Relaxed structures from a DFT study of Ag on Zr's site in ZrO2 (P21/c)

They can include metastable forms and reference structures, such as a clean host or a free molecule. Learned potentials proposed many of the starting structures, and made any amorphous part.

A periodic cell (48 O and 24 Zr atoms), relaxed in r2SCAN:
72
Lattice="6.0144 -5.2253 -5.2696 6.0144 5.2253 -5.2696 3.4302 0 10.5104" pbc="T T T"
O 8.531 0.871 -7.086
Zr 10.265 -0.219 -6.803
Zr 7.348 -2.833 -6.375
Zr 7.348 2.392 -6.375
O 9.083 -1.743 -6.094
O 10.925 1.268 -5.394
O 6.257 -1.268 -5.154
O 11.41 -1.269 -5.164
O 6.257 3.957 -5.154
O 8.099 -3.483 -4.455
O 8.099 1.743 -4.455
Zr 9.834 -2.393 -4.174
Zr 9.834 2.832 -4.174
Zr 12.07 0.219 -3.755
Zr 6.917 0.219 -3.745
O 8.651 -0.871 -3.463
O 5.342 -3.881 -2.756
O 5.342 1.344 -2.756
O 10.495 1.344 -2.765
O 5.826 -1.345 -2.524
O 10.979 -1.345 -2.533
O 5.826 3.88 -2.523
O 7.67 -4.354 -1.825
O 2.517 0.871 -1.816
O 7.67 0.871 -1.825
O 12.823 0.871 -1.835
Zr 14.557 -0.219 -1.553
Zr 4.25 -0.219 -1.534
Zr 9.403 -0.219 -1.543
Zr 6.486 -2.833 -1.115
Zr 6.486 2.392 -1.115
O 3.068 -1.743 -0.824
O 8.221 -1.743 -0.834
O 8.221 3.482 -0.834
O 4.911 1.268 -0.125
O 10.064 1.269 -0.134
O 5.395 -1.269 0.106
O 10.548 -1.268 0.096
O 7.238 -3.483 0.805
O 7.238 1.743 0.805
O 12.391 1.743 0.796
Zr 8.973 -2.392 1.086
Zr 8.973 2.833 1.086
Zr 0.902 0.219 1.524
Zr 6.056 0.219 1.515
Zr 11.209 0.219 1.505
O 2.636 -0.871 1.806
O 7.789 -0.871 1.797
O 12.942 -0.871 1.787
O 7.789 4.354 1.797
O 9.633 -3.88 2.495
O 4.48 1.344 2.504
O 9.633 1.345 2.495
O 4.964 -1.345 2.736
O 10.117 -1.344 2.727
O 10.117 3.881 2.727
O 6.808 0.871 3.435
Zr 3.389 -0.219 3.726
Zr 8.542 -0.219 3.717
Zr 5.625 -2.833 4.145
Zr 5.625 2.393 4.145
O 7.36 -1.743 4.426
O 7.36 3.483 4.426
O 9.202 -3.957 5.126
O 4.049 1.269 5.135
O 9.202 1.268 5.126
O 4.534 -1.268 5.366
O 6.377 1.743 6.065
Zr 8.111 -2.393 6.346
Zr 8.111 2.833 6.346
Zr 5.194 0.219 6.775
O 6.928 -0.871 7.057

A periodic cell (1 Ag, 48 O and 23 Zr atoms, charge -3), relaxed in r2SCAN:
72
Lattice="6.0144 -5.2253 -5.2696 6.0144 5.2253 -5.2696 3.4302 0 10.5104" pbc="T T T"
O 8.476 0.806 -7.052
Zr 10.306 -0.206 -6.826
Zr 7.337 2.408 -6.378
Zr 7.372 -2.857 -6.337
O 9.107 -1.732 -6.142
O 10.944 1.229 -5.336
O 6.159 3.823 -5.33
O 6.269 -1.251 -5.163
O 11.434 -1.27 -5.142
O 8.085 -3.285 -4.466
O 8.075 1.781 -4.44
Zr 4.747 -2.46 -4.155
Zr 9.798 -2.389 -4.198
Zr 9.852 2.835 -4.166
Zr 6.917 0.219 -3.759
Zr 12.057 0.222 -3.738
O 8.695 -0.792 -3.477
O 5.337 1.282 -2.778
O 10.476 1.357 -2.731
O 5.141 -3.766 -2.604
O 5.893 -1.339 -2.542
O 10.971 -1.33 -2.515
O 5.691 3.737 -2.46
O 2.534 0.843 -1.822
O 12.791 0.847 -1.813
O 7.658 0.86 -1.808
Zr 4.267 -0.25 -1.56
Zr 14.574 -0.211 -1.556
O 7.692 -4.357 -1.544
Zr 9.396 -0.214 -1.534
Zr 6.479 -2.869 -1.116
Zr 6.46 2.38 -1.113
O 3.091 -1.779 -0.854
O 8.232 -1.74 -0.831
O 8.223 3.431 -0.844
O 4.904 1.25 -0.131
O 10.053 1.271 -0.12
O 5.413 -1.267 0.083
O 10.546 -1.255 0.11
O 7.223 1.752 0.835
O 12.366 1.77 0.822
O 7.191 -3.401 0.917
Zr 8.972 -2.402 1.091
Zr 8.968 2.835 1.072
Ag 0.895 0.139 1.47
Zr 6.042 0.207 1.529
Zr 11.214 0.225 1.525
O 12.935 -0.842 1.747
O 2.863 -0.888 1.842
O 7.824 -0.825 1.776
O 7.798 4.373 1.781
O 9.665 -3.911 2.449
O 4.492 1.357 2.506
O 9.615 1.361 2.498
O 10.104 -1.366 2.729
O 10.149 3.88 2.664
O 5.117 -1.355 2.751
O 6.82 0.888 3.439
Zr 3.342 -0.216 3.701
Zr 8.544 -0.233 3.723
Zr 5.618 2.398 4.144
Zr 5.642 -2.824 4.153
O 7.342 -1.707 4.434
O 7.278 3.531 4.42
O 9.056 -3.836 4.96
O 9.192 1.234 5.124
O 4.082 1.283 5.143
O 4.517 -1.257 5.34
O 6.405 1.74 6.062
Zr 8.13 2.861 6.331
Zr 5.222 0.208 6.752
O 6.96 -0.889 7.04

A periodic cell (1 Ag, 48 O and 23 Zr atoms, charge -1), relaxed in r2SCAN:
72
Lattice="6.0144 -5.2253 -5.2696 6.0144 5.2253 -5.2696 3.4302 0 10.5104" pbc="T T T"
O 8.501 0.822 -7.066
Zr 10.344 -0.188 -6.852
Zr 7.393 -2.769 -6.392
Zr 7.356 2.353 -6.386
O 9.107 -1.727 -6.093
O 10.916 1.271 -5.34
O 6.251 -1.275 -5.165
O 6.212 3.855 -5.186
O 11.444 -1.242 -5.147
O 8.073 -3.288 -4.372
O 8.085 1.773 -4.429
Zr 9.884 -2.352 -4.166
Zr 9.849 2.82 -4.186
Zr 4.708 -2.427 -4.113
Zr 6.923 0.202 -3.749
Zr 12.068 0.246 -3.744
O 8.702 -0.813 -3.475
O 5.333 1.276 -2.764
O 10.496 1.357 -2.735
O 5.184 -3.785 -2.645
O 5.868 -1.329 -2.538
O 11 -1.33 -2.517
O 5.707 3.744 -2.467
O 7.657 0.848 -1.81
O 2.521 0.864 -1.782
O 12.816 0.851 -1.799
O 7.645 -4.385 -1.604
Zr 14.533 -0.249 -1.579
Zr 4.268 -0.232 -1.536
Zr 9.4 -0.216 -1.532
Zr 6.479 -2.865 -1.14
Zr 6.477 2.383 -1.119
O 8.246 3.42 -0.864
O 3.065 -1.76 -0.836
O 8.239 -1.751 -0.841
O 4.896 1.275 -0.115
O 10.056 1.27 -0.121
O 5.394 -1.254 0.092
O 10.553 -1.263 0.102
O 7.212 1.765 0.849
O 12.371 1.763 0.812
O 7.192 -3.405 0.89
Ag 1.196 0.17 0.878
Zr 8.956 -2.392 1.089
Zr 8.969 2.82 1.076
Zr 6.032 0.215 1.527
Zr 11.209 0.223 1.51
O 2.728 -0.761 1.725
O 12.924 -0.865 1.765
O 7.794 -0.835 1.789
O 7.809 4.385 1.769
O 9.642 -3.877 2.497
O 9.615 1.343 2.498
O 4.481 1.377 2.524
O 4.936 -1.343 2.719
O 10.107 -1.339 2.723
O 10.119 3.868 2.723
O 6.777 0.837 3.473
Zr 3.306 -0.172 3.727
Zr 8.524 -0.225 3.727
Zr 5.613 -2.813 4.154
Zr 5.614 2.39 4.167
O 7.379 -1.788 4.408
O 7.364 3.452 4.417
O 9.231 -3.981 5.102
O 9.202 1.249 5.131
O 4.049 1.273 5.158
O 4.531 -1.261 5.367
O 6.365 1.741 6.096
Zr 8.105 2.822 6.4
Zr 5.19 0.207 6.786
O 6.933 -0.885 7.063

A periodic cell (1 Ag, 48 O and 23 Zr atoms, charge -1, atomic moments summing to 1.9 μB), relaxed in r2SCAN:
72
Lattice="6.0144 -5.2253 -5.2696 6.0144 5.2253 -5.2696 3.4302 0 10.5104" pbc="T T T"
O 8.5 0.852 -7.057
Zr 10.255 -0.222 -6.803
Zr 7.321 -2.865 -6.365
Zr 7.333 2.423 -6.371
O 9.07 -1.759 -6.084
O 10.923 1.251 -5.377
O 11.4 -1.282 -5.159
O 6.255 -1.24 -5.158
O 6.22 3.967 -5.211
O 8.057 -3.45 -4.46
O 8.079 1.779 -4.435
Zr 9.792 -2.414 -4.174
Zr 9.851 2.806 -4.186
Zr 12.062 0.206 -3.756
Zr 6.91 0.227 -3.749
O 8.657 -0.843 -3.47
O 5.337 1.341 -2.757
O 10.482 1.341 -2.76
O 5.27 -3.857 -2.694
O 5.844 -1.337 -2.535
O 10.967 -1.345 -2.532
O 5.791 3.827 -2.501
O 2.52 0.859 -1.829
O 7.662 0.862 -1.815
O 12.8 0.863 -1.845
O 7.717 -4.332 -1.712
Zr 14.572 -0.184 -1.551
Zr 4.246 -0.227 -1.546
Zr 9.401 -0.217 -1.541
Zr 6.465 -2.825 -1.123
Zr 6.483 2.381 -1.103
O 3.083 -1.765 -0.838
O 8.222 -1.743 -0.839
O 8.225 3.475 -0.838
O 4.91 1.253 -0.122
O 10.056 1.269 -0.128
O 5.409 -1.279 0.093
O 10.546 -1.263 0.1
O 7.226 -3.473 0.813
O 7.237 1.741 0.815
O 12.382 1.742 0.808
Zr 8.971 -2.394 1.081
Zr 8.97 2.838 1.087
Zr 6.05 0.214 1.515
Zr 11.2 0.222 1.52
Ag 0.974 0.12 1.687
O 2.805 -0.857 1.822
O 7.792 -0.866 1.791
O 12.919 -0.878 1.801
O 7.786 4.358 1.786
O 9.653 -3.897 2.447
O 4.492 1.346 2.509
O 9.624 1.354 2.499
O 5.021 -1.355 2.745
O 10.099 -1.354 2.728
O 10.125 3.884 2.706
O 6.815 0.886 3.426
Zr 3.432 -0.232 3.743
Zr 8.54 -0.22 3.723
Zr 5.635 2.404 4.141
Zr 5.637 -2.843 4.155
O 7.327 -1.706 4.433
O 7.342 3.513 4.422
O 9.072 -3.829 4.976
O 4.07 1.275 5.128
O 9.195 1.282 5.125
O 4.535 -1.269 5.363
O 6.396 1.746 6.052
Zr 8.152 -2.434 6.337
Zr 8.127 2.868 6.332
Zr 5.226 0.218 6.76
O 6.945 -0.884 7.051

A periodic cell (1 Ag, 48 O and 23 Zr atoms, charge +1), relaxed in r2SCAN:
72
Lattice="6.0144 -5.2253 -5.2696 6.0144 5.2253 -5.2696 3.4302 0 10.5104" pbc="T T T"
O 8.528 0.875 -7.053
Zr 10.211 -0.257 -6.767
Zr 7.277 -2.866 -6.376
Zr 7.348 2.414 -6.37
O 9.033 -1.792 -6.018
O 10.906 1.269 -5.418
O 11.372 -1.295 -5.16
O 6.238 -1.22 -5.157
O 6.248 4.107 -5.088
O 7.994 -3.56 -4.408
O 8.077 1.773 -4.429
Zr 9.839 2.781 -4.199
Zr 9.801 -2.435 -4.132
Zr 12.065 0.195 -3.769
Zr 6.906 0.227 -3.734
O 8.632 -0.881 -3.457
O 5.382 -3.952 -2.789
O 10.479 1.326 -2.779
O 5.339 1.381 -2.723
O 5.799 -1.354 -2.53
O 10.97 -1.357 -2.538
O 5.887 3.879 -2.515
O 12.794 0.882 -1.874
O 7.701 -4.339 -1.782
O 2.504 0.874 -1.815
O 7.665 0.852 -1.811
Zr 4.223 -0.209 -1.53
Zr 9.409 -0.221 -1.542
Zr 14.555 -0.147 -1.549
Zr 6.46 -2.783 -1.116
Zr 6.518 2.363 -1.066
O 3.07 -1.752 -0.814
O 8.216 -1.749 -0.839
O 8.226 3.495 -0.814
O 4.91 1.253 -0.093
O 10.059 1.265 -0.126
O 5.405 -1.289 0.102
O 10.55 -1.268 0.099
O 7.253 -3.526 0.744
O 7.255 1.72 0.816
O 12.396 1.713 0.797
Zr 8.974 -2.393 1.079
Zr 8.975 2.839 1.117
Zr 6.049 0.211 1.52
Zr 11.198 0.211 1.519
O 7.766 -0.903 1.81
O 2.748 -0.829 1.83
Ag 0.986 0.1 1.773
O 7.773 4.345 1.802
O 12.917 -0.916 1.867
O 9.645 -3.893 2.442
O 4.484 1.334 2.53
O 9.643 1.338 2.505
O 4.935 -1.355 2.737
O 10.096 -1.352 2.73
O 10.103 3.886 2.761
O 6.816 0.893 3.42
Zr 8.535 -0.209 3.724
Zr 3.465 -0.235 3.792
Zr 5.653 2.406 4.148
Zr 5.622 -2.853 4.161
O 7.289 -1.679 4.449
O 7.399 3.511 4.445
O 9.043 -3.786 4.952
O 4.078 1.273 5.127
O 9.202 1.322 5.136
O 4.54 -1.278 5.392
O 6.398 1.751 6.057
Zr 8.124 -2.41 6.308
Zr 8.118 2.859 6.346
Zr 5.227 0.222 6.778
O 6.927 -0.879 7.074

A periodic cell (1 Ag, 48 O and 23 Zr atoms, charge -2, atomic moments summing to 1 μB), relaxed in r2SCAN:
72
Lattice="6.0144 -5.2253 -5.2696 6.0144 5.2253 -5.2696 3.4302 0 10.5104" pbc="T T T"
O 8.495 0.819 -7.062
Zr 10.335 -0.197 -6.848
Zr 7.382 -2.809 -6.356
Zr 7.347 2.376 -6.38
O 9.117 -1.732 -6.125
O 10.929 1.251 -5.34
O 6.167 3.824 -5.265
O 6.258 -1.262 -5.162
O 11.447 -1.252 -5.154
O 8.074 -3.24 -4.402
O 8.076 1.784 -4.432
Zr 9.847 -2.36 -4.18
Zr 9.857 2.824 -4.171
Zr 4.728 -2.446 -4.129
Zr 6.919 0.212 -3.753
Zr 12.065 0.235 -3.74
O 8.709 -0.777 -3.482
O 5.332 1.286 -2.769
O 10.489 1.358 -2.732
O 5.177 -3.785 -2.632
O 5.878 -1.334 -2.54
O 10.984 -1.33 -2.519
O 5.719 3.756 -2.482
O 2.524 0.854 -1.792
O 7.652 0.854 -1.804
O 12.807 0.855 -1.808
O 7.669 -4.376 -1.605
Zr 14.551 -0.23 -1.561
Zr 4.266 -0.24 -1.544
Zr 9.395 -0.211 -1.532
Zr 6.483 -2.873 -1.136
Zr 6.465 2.388 -1.119
O 3.073 -1.764 -0.834
O 8.239 -1.751 -0.843
O 8.236 3.425 -0.848
O 4.898 1.267 -0.121
O 10.053 1.271 -0.118
O 5.401 -1.261 0.09
O 10.548 -1.261 0.107
O 7.214 1.762 0.845
O 12.367 1.766 0.821
O 7.197 -3.41 0.891
Zr 8.965 -2.395 1.091
Ag 1.13 0.142 1.054
Zr 8.966 2.826 1.079
Zr 6.035 0.213 1.527
Zr 11.21 0.222 1.518
O 12.928 -0.856 1.754
O 2.789 -0.84 1.805
O 7.806 -0.833 1.782
O 7.804 4.382 1.775
O 9.65 -3.888 2.485
O 9.614 1.35 2.501
O 4.483 1.368 2.514
O 5.028 -1.35 2.74
O 10.108 -1.353 2.732
O 10.129 3.873 2.701
O 6.795 0.859 3.457
Zr 3.328 -0.197 3.725
Zr 8.532 -0.231 3.727
Zr 5.625 -2.82 4.158
Zr 5.61 2.393 4.155
O 7.363 -1.755 4.42
O 7.31 3.491 4.412
O 9.133 -3.917 5.06
O 9.197 1.234 5.128
O 4.057 1.278 5.157
O 4.525 -1.259 5.362
O 6.379 1.735 6.078
Zr 8.111 2.837 6.364
Zr 5.202 0.207 6.779
O 6.942 -0.888 7.059

A periodic cell (1 Ag, 48 O and 23 Zr atoms, atomic moments summing to 0.9 μB), relaxed in r2SCAN:
72
Lattice="6.0144 -5.2253 -5.2696 6.0144 5.2253 -5.2696 3.4302 0 10.5104" pbc="T T T"
O 8.525 0.89 -7.069
Zr 10.234 -0.251 -6.782
Zr 7.312 -2.862 -6.365
Zr 7.339 2.418 -6.364
O 9.054 -1.751 -6.054
O 10.911 1.273 -5.411
O 6.237 -1.223 -5.156
O 11.388 -1.279 -5.138
O 6.236 4.054 -5.102
O 8.05 -3.449 -4.452
O 8.08 1.77 -4.429
Zr 9.84 2.793 -4.197
Zr 9.798 -2.416 -4.149
Zr 12.065 0.2 -3.756
Zr 6.908 0.222 -3.739
O 8.648 -0.855 -3.452
O 5.383 -3.961 -2.788
O 10.483 1.335 -2.772
O 5.335 1.315 -2.746
O 5.813 -1.375 -2.533
O 10.973 -1.347 -2.518
O 5.765 3.79 -2.459
O 12.801 0.879 -1.855
O 7.713 -4.336 -1.762
O 2.52 0.87 -1.822
O 7.662 0.856 -1.809
Zr 4.237 -0.225 -1.54
Zr 9.405 -0.219 -1.536
Zr 14.565 -0.164 -1.533
Zr 6.469 -2.806 -1.119
Zr 6.488 2.361 -1.08
O 3.068 -1.752 -0.813
O 8.215 -1.746 -0.832
O 8.215 3.491 -0.823
O 4.908 1.254 -0.106
O 10.057 1.27 -0.126
O 5.406 -1.283 0.097
O 10.542 -1.268 0.107
O 7.241 -3.506 0.774
O 7.245 1.729 0.825
O 12.394 1.72 0.794
Zr 8.972 -2.394 1.09
Zr 8.964 2.842 1.109
Zr 6.048 0.217 1.521
Zr 11.196 0.22 1.522
O 7.769 -0.892 1.811
O 12.9 -0.899 1.833
O 2.74 -0.835 1.82
Ag 0.992 0.1 1.769
O 7.779 4.351 1.808
O 9.651 -3.895 2.448
O 4.487 1.341 2.523
O 9.628 1.349 2.505
O 4.952 -1.354 2.736
O 10.094 -1.347 2.735
O 10.108 3.886 2.75
O 6.813 0.89 3.426
Zr 8.535 -0.211 3.727
Zr 3.451 -0.236 3.775
Zr 5.627 -2.85 4.159
Zr 5.646 2.407 4.151
O 7.301 -1.687 4.448
O 7.378 3.511 4.448
O 9.066 -3.801 4.962
O 4.07 1.27 5.128
O 9.2 1.31 5.132
O 4.533 -1.275 5.384
O 6.394 1.741 6.059
Zr 8.138 -2.427 6.313
Zr 8.116 2.857 6.365
Zr 5.224 0.218 6.776
O 6.925 -0.9 7.072

A periodic cell (1 Ag, 48 O and 23 Zr atoms, charge -2, atomic moments summing to 1 μB), relaxed in r2SCAN:
72
Lattice="6.0144 -5.2253 -5.2696 6.0144 5.2253 -5.2696 3.4302 0 10.5104" pbc="T T T"
O 8.516 0.852 -7.069
Zr 10.295 -0.211 -6.826
Zr 7.349 -2.853 -6.354
Zr 7.333 2.428 -6.378
O 9.097 -1.732 -6.11
O 10.929 1.265 -5.373
O 6.187 3.878 -5.296
O 11.425 -1.257 -5.159
O 6.266 -1.245 -5.161
O 8.082 -3.364 -4.457
O 8.081 1.788 -4.437
Zr 9.807 -2.38 -4.187
Zr 9.852 2.839 -4.178
Zr 6.917 0.227 -3.754
Zr 12.07 0.233 -3.749
O 8.676 -0.816 -3.47
O 5.343 1.315 -2.772
O 10.478 1.358 -2.755
O 5.29 -3.859 -2.706
O 5.862 -1.351 -2.538
O 10.973 -1.326 -2.53
O 5.759 3.788 -2.497
O 12.789 0.85 -1.816
O 2.533 0.859 -1.823
O 7.659 0.859 -1.81
Zr 4.266 -0.23 -1.554
Zr 14.58 -0.196 -1.554
O 7.717 -4.356 -1.471
Zr 9.407 -0.205 -1.536
Zr 6.491 -2.839 -1.105
Zr 6.478 2.39 -1.115
O 8.247 3.433 -0.858
O 3.09 -1.761 -0.845
O 8.235 -1.729 -0.826
O 4.917 1.263 -0.13
O 10.062 1.281 -0.126
O 5.41 -1.255 0.09
O 10.551 -1.247 0.106
O 7.226 1.77 0.834
O 12.382 1.767 0.809
O 7.176 -3.371 0.928
Zr 8.973 -2.382 1.098
Zr 8.975 2.845 1.075
Zr 6.047 0.225 1.521
Zr 11.216 0.235 1.521
Ag 0.984 0.174 1.623
O 12.932 -0.859 1.773
O 2.799 -0.825 1.809
O 7.817 -0.814 1.78
O 7.806 4.391 1.767
O 9.664 -3.89 2.455
O 4.483 1.364 2.513
O 9.627 1.366 2.499
O 5.035 -1.348 2.731
O 10.107 -1.348 2.731
O 10.144 3.893 2.674
O 6.808 0.886 3.438
Zr 3.384 -0.198 3.747
Zr 8.542 -0.214 3.721
Zr 5.637 -2.824 4.143
Zr 5.627 2.414 4.145
O 7.342 -1.71 4.42
O 7.305 3.529 4.414
O 9.077 -3.833 4.971
O 9.203 1.255 5.122
O 4.087 1.294 5.152
O 4.536 -1.247 5.348
O 6.413 1.747 6.053
Zr 8.17 -2.44 6.339
Zr 8.136 2.867 6.319
Zr 5.232 0.224 6.759
O 6.959 -0.88 7.043

A periodic cell (1 Ag, 48 O and 23 Zr atoms, charge -3), relaxed in r2SCAN:
72
Lattice="6.0144 -5.2253 -5.2696 6.0144 5.2253 -5.2696 3.4302 0 10.5104" pbc="T T T"
O 8.493 0.813 -7.051
Zr 10.332 -0.19 -6.84
Zr 7.356 2.42 -6.39
Zr 7.389 -2.833 -6.342
O 9.143 -1.739 -6.164
O 6.173 3.832 -5.354
O 10.959 1.248 -5.349
O 6.289 -1.23 -5.178
O 11.462 -1.249 -5.163
O 8.076 -3.213 -4.437
O 8.068 1.834 -4.429
Zr 4.768 -2.442 -4.163
Zr 9.819 -2.364 -4.206
Zr 9.874 2.851 -4.176
Zr 6.933 0.238 -3.769
Zr 12.075 0.241 -3.751
O 8.729 -0.737 -3.507
O 5.35 1.307 -2.785
O 10.491 1.379 -2.741
O 5.173 -3.756 -2.619
O 5.909 -1.322 -2.558
O 10.99 -1.312 -2.532
O 5.719 3.76 -2.48
O 2.541 0.848 -1.806
O 7.658 0.853 -1.8
O 12.806 0.859 -1.821
Zr 4.287 -0.234 -1.567
Zr 14.591 -0.196 -1.574
O 7.682 -4.376 -1.543
Zr 9.414 -0.193 -1.547
Zr 6.498 -2.852 -1.133
Zr 6.475 2.395 -1.122
O 3.105 -1.761 -0.858
O 8.27 -1.752 -0.871
O 8.255 3.422 -0.878
O 4.913 1.269 -0.136
O 10.071 1.283 -0.128
O 5.433 -1.247 0.07
O 10.567 -1.239 0.098
O 7.229 1.786 0.837
O 12.382 1.793 0.822
O 7.207 -3.375 0.906
Zr 8.991 -2.385 1.079
Zr 8.985 2.845 1.059
Ag 0.934 0.145 1.45
Zr 6.055 0.224 1.519
Zr 11.229 0.239 1.515
O 7.851 -0.796 1.749
O 12.962 -0.816 1.729
O 7.827 4.407 1.749
O 2.924 -0.836 1.821
O 9.681 -3.893 2.439
O 4.504 1.381 2.503
O 9.635 1.375 2.487
O 10.126 -1.352 2.721
O 5.15 -1.341 2.742
O 10.169 3.892 2.655
O 6.833 0.897 3.435
Zr 3.356 -0.196 3.697
Zr 8.56 -0.215 3.712
Zr 5.658 -2.803 4.145
Zr 5.634 2.416 4.133
O 7.365 -1.697 4.422
O 7.296 3.541 4.394
O 9.074 -3.823 4.959
O 9.208 1.247 5.114
O 4.093 1.299 5.133
O 4.537 -1.24 5.333
O 6.414 1.763 6.062
Zr 8.149 2.874 6.315
Zr 5.238 0.222 6.747
O 6.979 -0.865 7.032

A periodic cell (96 O and 48 Zr atoms), relaxed in r2SCAN:
144
Lattice="-4.2916 10.4506 -5.2504 -4.2916 -10.4506 -5.2504 -6.8758 0 10.5295" pbc="T T T"
Zr -7.68 0.219 -8.976
O -8.773 -1.345 -7.756
O -6.928 -4.355 -7.055
O -6.928 0.871 -7.055
Zr -10.348 -0.219 -6.766
Zr -8.11 -2.831 -6.346
Zr -8.11 2.394 -6.346
O -6.376 -1.742 -6.066
O -6.376 3.483 -6.066
O -4.533 -9.183 -5.365
O -4.533 -3.958 -5.365
O -9.686 1.268 -5.356
O -4.533 1.268 -5.365
O -4.533 6.493 -5.365
O -9.203 -1.268 -5.126
O -7.359 -3.483 -4.425
O -7.359 1.742 -4.425
O -7.36 6.968 -4.425
Zr -5.625 -7.62 -4.145
Zr -10.779 -2.394 -4.135
Zr -5.625 -2.394 -4.145
Zr -5.625 2.831 -4.145
Zr -5.625 8.056 -4.145
Zr -8.541 -5.006 -3.716
Zr -3.388 -5.006 -3.725
Zr -8.541 0.219 -3.716
Zr -3.388 0.219 -3.726
Zr -8.541 5.445 -3.716
Zr -3.388 5.445 -3.725
O -6.808 -6.096 -3.437
O -11.96 -0.87 -3.427
O -6.808 -0.87 -3.437
O -6.808 4.355 -3.436
O -4.964 -9.107 -2.735
O -10.117 -3.881 -2.725
O -4.964 -3.881 -2.735
O -10.117 1.344 -2.725
O -4.964 1.344 -2.735
O -4.964 6.569 -2.735
O -4.481 -6.57 -2.506
O -9.634 -1.344 -2.497
O -4.481 -1.344 -2.506
O -9.634 3.881 -2.496
O -4.481 3.881 -2.506
O -7.79 -4.355 -1.795
O -2.637 -4.355 -1.804
O -12.943 0.87 -1.785
O -7.79 0.87 -1.795
O -2.637 0.871 -1.804
O -7.79 6.095 -1.795
Zr -6.056 -5.445 -1.515
Zr -11.209 -0.219 -1.506
Zr -6.056 -0.219 -1.515
Zr -6.056 5.006 -1.515
Zr -8.972 -2.831 -1.086
Zr -3.819 -2.831 -1.096
Zr -8.972 2.394 -1.086
Zr -3.819 2.394 -1.096
Zr -8.972 7.62 -1.086
O -7.238 -6.968 -0.806
O -12.391 -1.742 -0.796
O -7.238 -1.742 -0.806
O -2.085 -1.742 -0.815
O -7.238 3.483 -0.806
O -2.085 3.483 -0.815
O -7.238 8.708 -0.806
O -10.547 -3.957 -0.096
O -5.394 -3.958 -0.106
O -10.547 1.268 -0.096
O -5.394 1.268 -0.106
O -10.547 6.493 -0.096
O -5.394 6.493 -0.106
O -10.065 -6.493 0.134
O -4.912 -6.493 0.125
O -10.065 -1.268 0.134
O -4.912 -1.268 0.125
O -10.065 3.958 0.134
O -4.912 3.957 0.125
O -8.221 -8.708 0.834
O -13.374 -3.483 0.844
O -8.221 -3.483 0.834
O -13.374 1.742 0.844
O -8.221 1.742 0.834
O -3.068 1.742 0.825
O -8.221 6.968 0.834
Zr -6.487 -7.62 1.115
Zr -11.64 -2.394 1.125
Zr -6.487 -2.394 1.115
Zr -11.64 2.831 1.124
Zr -6.487 2.831 1.115
Zr -9.403 -5.006 1.544
Zr -9.403 0.219 1.544
Zr -4.25 0.219 1.535
Zr -9.403 5.445 1.544
O -7.669 -6.096 1.823
O -12.822 -0.87 1.833
O -7.669 -0.87 1.823
O -2.516 -0.87 1.814
O -12.822 4.355 1.833
O -7.669 4.355 1.823
O -10.978 -3.881 2.534
O -5.825 -3.881 2.525
O -10.978 1.344 2.534
O -5.825 1.344 2.525
O -10.978 6.57 2.534
O -10.495 -6.569 2.764
O -10.495 -1.344 2.764
O -5.342 -1.344 2.754
O -10.495 3.881 2.764
O -5.342 3.881 2.754
O -10.495 9.107 2.764
O -8.652 -4.355 3.465
O -8.651 0.87 3.465
O -3.499 0.87 3.456
O -8.651 6.096 3.465
Zr -6.918 -5.444 3.744
Zr -6.918 -0.219 3.745
Zr -6.918 5.006 3.745
Zr -12.071 -5.444 3.754
Zr -12.071 -0.219 3.754
Zr -12.071 5.006 3.754
Zr -9.833 -8.056 4.174
Zr -9.834 -2.831 4.174
Zr -9.834 2.394 4.174
Zr -4.68 2.394 4.164
Zr -9.833 7.62 4.174
O -8.099 -6.968 4.454
O -8.099 -1.742 4.454
O -8.099 3.483 4.454
O -6.256 1.268 5.154
O -10.926 -6.493 5.394
O -10.926 -1.268 5.394
O -5.773 -1.268 5.385
O -10.926 3.958 5.394
O -10.926 9.183 5.394
O -9.083 -3.483 6.095
O -9.083 1.742 6.095
Zr -7.349 -2.394 6.375
Zr -7.349 2.831 6.375
Zr -5.111 0.219 6.795
O -8.531 -0.87 7.084
O -8.531 4.355 7.084
O -6.686 1.345 7.785
Zr -7.779 -0.219 9.005
